Relaxed structures: MgZnSn2O6

Biaxial strain was applied to MgZnSn2O6 in the (0001) plane. Positive strain is tensile. The atoms and the rest of the lattice relaxed, so that the only stress is the imposed one.

MgZnSn2O6 (R3), -2.4% biaxial strain in the (0001) plane, relaxed in PBEsol (VASP):
{"group": "R3", "cell": {"a": 5.164, "c": 14.393}, "sites": [["Mg", "3a", 0, 0, 0.6458], ["O", "9b", 0.0013, 0.3041, 0.2476], ["O", "9b", 0.0073, 0.7045, 0.7498], ["Sn", "3a", 0, 0, 0.1496], ["Sn", "3a", 0, 0, 0.8522], ["Zn", "3a", 0, 0, 0.3604]]}

MgZnSn2O6 (R3), -1.2% biaxial strain in the (0001) plane, relaxed in PBEsol (VASP):
{"group": "R3", "cell": {"a": 5.228, "c": 14.245}, "sites": [["Mg", "3a", 0, 0, 0.6443], ["O", "9b", 0.0082, 0.7053, 0.7497], ["O", "9b", 0.0305, 0.3634, 0.9142], ["Sn", "3a", 0, 0, 0.1493], ["Sn", "3a", 0, 0, 0.8525], ["Zn", "3a", 0, 0, 0.3623]]}

MgZnSn2O6 (R3), +2.4% biaxial strain in the (0001) plane, other dimensions held, relaxed in PBEsol (VASP):
{"group": "R3", "cell": {"a": 5.418, "c": 14.105}, "sites": [["Mg", "3a", 0, 0, 0.6407], ["O", "9b", 0.0101, 0.7059, 0.7501], ["O", "9b", 0.0335, 0.3612, 0.9132], ["Sn", "3a", 0, 0, 0.1499], ["Sn", "3a", 0, 0, 0.8522], ["Zn", "3a", 0, 0, 0.3674]]}
